TiCoPd3Si10 (R3m)

TiCoPd3Si10 was modelled from TiCoNi3Si10 (R3m; itself made from NiSi2 by substitution) by replacing Ni by Pd.

How was it computed?
The DFT code relaxed the cell in PBE, with the DFT code's soft PAW datasets, plane waves to 420 eV, Gaussian smearing of 0.1 eV. A copy was also relaxed with the machine-learned potential PET-OMat-S.

Computing times, on virtual CPUs of a shared Intel Xeon (Granite Rapids) server
Method | k-points | One run
PBE | 9×9×9 | 3.6 min on 2 CPUs
PET-OMat-S | n/a | under 1 s on 1 CPU
One run is the wall time to compute the 15-atom cell from scratch, at fixed geometry with those k-points, plus any analysis of its bands, orbitals and charges, which differs between methods.

The density of states is a broadened average over interpolated bands, and can be 20% or more from the value at the Fermi level itself. The properties listed below are for a state with no moment on Co.

Where are the atoms?
The crystal is trigonal (R3m). Its primitive cell in extended XYZ format, in Å:
15
Lattice="-3.7849 0 0 1.8924 -3.2778 0 1.8924 1.0926 18.9215" pbc="T T T"
Si 1.892 -1.093 17.5
Si 0 -2.185 16.248
Si 0 0 13.759
Si 1.892 -1.093 12.31
Si 0 -2.185 10.523
Si 0 0 9.247
Si -1.892 -1.093 6.258
Si 0 -2.185 5.111
Si 0 0 2.414
Si -1.892 -1.093 1.218
Ti 0 -2.185 7.751
Co 0 0 11.516
Pd 0 -2.185 18.793
Pd 1.892 -1.093 14.959
Pd -1.892 -1.093 3.766

What is known of its stability?
At 0 K, PET-OMat-S finds no imaginary vibration in a supercell of 60 atoms.

What does the calculation predict?
Property | Method and value
Formation energy (eV/atom) | PBE gives −0.258, PET-OMat-S gives −0.278
Volume per atom (Å³) | PBE gives 15.65, PET-OMat-S gives 15.58
Bulk modulus (GPa) | PET-OMat-S gives 124
Density of states within 0.4 eV of E_F (states/eV per atom) | PBE gives 0.42

It has no band gap in PBE.